Relaxed structures: Ca2Pt3Sb

One point defect at a time was put into Ca2Pt3Sb: Sb-on-Ca antisite; Ca-on-Sb antisite; Sb-on-Pt antisite. The perfect cell has 24 atoms. Its lattice was held, and the atoms relaxed.

Ca2Pt3Sb (R-3m), relaxed in PBEsol:
{"group": "R-3m", "cell": {"a": 5.583, "c": 13.014}, "sites": [["Ca", "6c", 0, 0, 0.3774], ["Pt", "9d", 0, 0.5, 0.5], ["Sb", "3a", 0, 0, 0]]}

A neutral Sb-on-Ca antisite in Ca2Pt3Sb (R-3m), 24-atom cell, relaxed in r2SCAN:
{"group": "R3m", "cell": {"a": 11.26, "c": 13.053}, "sites": [["Ca", "3a", 0, 0, 0.4184], ["Ca", "9b", 0.0031, 0.5015, 0.3697], ["Ca", "9b", 0.1684, 0.3368, 0.9531], ["Pt", "9b", 0.0808, 0.1616, 0.1613], ["Pt", "9b", 0.1709, 0.0855, 0.8302], ["Pt", "18c", 0.0764, 0.4045, 0.1643], ["Sb", "3a", 0, 0, 0.6644], ["Sb", "3a", 0, 0, 0.9927], ["Sb", "9b", 0.0138, 0.5069, 0.9986]]}

A neutral Sb-on-Ca antisite in Ca2Pt3Sb (R-3m), 24-atom cell, relaxed in PBEsol:
{"group": "R3m", "cell": {"a": 11.165, "c": 13.014}, "sites": [["Ca", "3a", 0, 0, 0.4104], ["Ca", "9b", 0.0023, 0.5012, 0.3712], ["Ca", "9b", 0.1681, 0.3361, 0.9532], ["Pt", "9b", 0.0814, 0.1628, 0.1623], ["Pt", "9b", 0.1693, 0.0846, 0.8296], ["Pt", "18c", 0.0779, 0.4075, 0.1654], ["Sb", "3a", 0, 0, 0.6572], ["Sb", "3a", 0, 0, 0.994], ["Sb", "9b", 0.0119, 0.5059, 0.999]]}

A neutral Ca-on-Sb antisite in Ca2Pt3Sb (R-3m), 24-atom cell, relaxed in r2SCAN:
{"group": "R-3m", "cell": {"a": 11.26, "c": 13.053}, "sites": [["Ca", "3a", 0, 0, 0], ["Ca", "6c", 0, 0, 0.3792], ["Ca", "18h", 0.0046, 0.5023, 0.3776], ["Pt", "18g", 0, 0.2512, 0.5], ["Pt", "18h", 0.0823, 0.1647, 0.1707], ["Sb", "9e", 0, 0.5, 0]]}

A neutral Ca-on-Sb antisite in Ca2Pt3Sb (R-3m), 24-atom cell, relaxed in PBEsol:
{"group": "R-3m", "cell": {"a": 11.165, "c": 13.014}, "sites": [["Ca", "3a", 0, 0, 0], ["Ca", "6c", 0, 0, 0.3797], ["Ca", "18h", 0.0042, 0.5021, 0.3781], ["Pt", "18g", 0, 0.251, 0.5], ["Pt", "18h", 0.0822, 0.1645, 0.1709], ["Sb", "9e", 0, 0.5, 0]]}

A neutral Sb-on-Pt antisite in Ca2Pt3Sb (R-3m), 24-atom cell, relaxed in r2SCAN:
{"group": "C2/m", "cell": {"a": 10.862, "b": 11.26, "c": 7.823, "beta": 92.97}, "sites": [["Ca", "4i", 0.1236, 0, 0.3784], ["Ca", "4i", 0.1329, 0.5, 0.3843], ["Ca", "8j", 0.1262, 0.2468, 0.1266], ["Pt", "2a", 0, 0, 0], ["Pt", "4f", 0.25, 0.25, 0.5], ["Pt", "8j", 0.123, 0.1252, 0.7458], ["Pt", "8j", 0.1273, 0.3737, 0.7541], ["Sb", "2b", 0, 0.5, 0], ["Sb", "4h", 0, 0.2535, 0.5], ["Sb", "4i", 0.2356, 0, 0.001]]}

A neutral Sb-on-Pt antisite in Ca2Pt3Sb (R-3m), 24-atom cell, relaxed in PBEsol:
{"group": "C2/m", "cell": {"a": 10.809, "b": 11.165, "c": 7.77, "beta": 92.68}, "sites": [["Ca", "4i", 0.1243, 0, 0.3791], ["Ca", "4i", 0.1333, 0.5, 0.3842], ["Ca", "8j", 0.1258, 0.2466, 0.1259], ["Pt", "2a", 0, 0, 0], ["Pt", "4f", 0.25, 0.25, 0.5], ["Pt", "8j", 0.1228, 0.1252, 0.746], ["Pt", "8j", 0.127, 0.3736, 0.7537], ["Sb", "2b", 0, 0.5, 0], ["Sb", "4h", 0, 0.2533, 0.5], ["Sb", "4i", 0.2363, 0, 0.0015]]}
